Mn2Fe5Co (P4mm)

The starting structure is that of MnFe3 (P4/mmm), with 1/6 of the Fe replaced by Co in one ordered arrangement.

How was it computed?
Structure relaxed by PBEsol in our DFT code. Also run on that structure: the hybrid HSE06 (our DFT code). Relaxed separately: the machine-learned potential MACE-MPA-0.

Computing times, on virtual CPUs of a shared AMD EPYC server
Method | k-points | One run
PBEsol (our DFT code) | 13×13×3 | 78 s on 1 CPU
MGGAC (VASP) | 13×13×3 | not given
r2SCAN (Quantum ESPRESSO) | 13×13×3 | not given
HSE06 (our DFT code) | 11×11×3 | 79 s on 12 CPUs
MACE-MPA-0 | n/a | under 1 s on 1 CPU
PBEsol+DMFT (w2dynamics) | 18×18×4 | not given
One run is the wall time to compute the 8-atom cell from scratch, at fixed geometry with those k-points, plus any analysis of its bands, orbitals and charges, which differs between methods. DMFT's k-points and times are for primitive cells, which can have fewer atoms, and one run covers its bands and all the iterations of its loop.

The formation energy's elemental references include antiferromagnetic fcc Mn. HSE06 tends to make a metal's bands too wide and its moments too large, so a GGA is often nearer to measurement. The density of states is a broadened average over interpolated bands, and can be 20% or more from the value at the Fermi level itself. Bulk Mn2Fe5Co was computed with parallel spins. At its relaxed geometry under PBEsol, one antiparallel start ends within 15 meV per magnetic atom, so the true order is left open.

What does the calculation predict?
Property | PBEsol | HSE06 | MACE-MPA-0
Formation energy (eV/atom) | 0.039 | n/a | 0.041
Spin moment per atom (μB) | 1.85 | 2.63 | n/a
Volume per atom (Å³) | 10.80 | n/a | 11.58
Bulk modulus (GPa) | n/a | n/a | 140
Density of states at E_F (states/eV per atom) | 0.94 | 0.46 | n/a

It has no band gap in PBEsol, and the states at the Fermi level are mainly Fe d and Mn d. It has none in HSE06 either. Dynamical mean-field theory (PBEsol+DMFT in w2dynamics; U = 7.3 eV and J = 0.88 eV on Co d; U = 6.6 eV and J = 0.82 eV on Fe d; U = 6 eV and J = 0.76 eV on Mn d) describes the paramagnet at 600 K. Such results depend on U and J. The paramagnet is a bad metal, in which d electrons of Mn and Fe scatter too strongly to form quasiparticles, so it has no mass enhancement. It has unscreened d moments of up to 2.5 μB.

What is known of its stability?
At 0 K, MACE-MPA-0 finds no imaginary vibration in a supercell of 32 atoms. In PBEsol it is unstable against its elements.

Where are the atoms?
{"space_group": "P4mm (No. 99)", "abc_angstrom": [2.774, 2.774, 11.232], "angles": [90, 90, 90], "sites": [["Mn", "1b", 0.5, 0.5, 0.2495], ["Mn", "1b", 0.5, 0.5, 0.7527], ["Fe", "1a", 0, 0, 0.373], ["Fe", "1a", 0, 0, 0.1257], ["Fe", "1b", 0.5, 0.5, 0], ["Fe", "1a", 0, 0, 0.8753], ["Fe", "1b", 0.5, 0.5, 0.4994], ["Co", "1a", 0, 0, 0.6245]]}